Relaxed structures: InGaAl2N4

In InGaAl2N4, one In atom in 4 was replaced by Ge or Sn. All runs used one cell of 32 atoms, in which the atoms and the lattice relaxed.

Ge substituting for In in InGaAl2N4 (P-42m), 1 in 4, relaxed in PBEsol (VASP):
{"group": "I-42m", "cell": {"a": 9.076, "c": 9.057}, "sites": [["Al", "16j", 0.0031, 0.2488, 0.7486], ["Ga", "8i", 0.2491, 0.2491, 0.5027], ["Ge", "2b", 0, 0, 0.5], ["In", "2a", 0, 0, 0], ["In", "4c", 0, 0.5, 0], ["N", "8i", 0.1189, 0.1189, 0.3756], ["N", "8i", 0.1341, 0.1341, 0.8635], ["N", "16j", 0.1309, 0.3654, 0.1399]]}

Sn substituting for In in InGaAl2N4 (P-42m), 1 in 4, spin-polarized, relaxed in PBEsol (VASP):
{"group": "I-42m", "cell": {"a": 9.15, "c": 9.119}, "sites": [["Al", "16j", 0.0019, 0.2509, 0.751], ["Ga", "8i", 0.249, 0.249, 0.0019], ["In", "2a", 0, 0, 0], ["In", "4c", 0, 0.5, 0], ["N", "8i", 0.1293, 0.1293, 0.3649], ["N", "8i", 0.1327, 0.1327, 0.8628], ["N", "16j", 0.1316, 0.3673, 0.1383], ["Sn", "2b", 0, 0, 0.5]]}
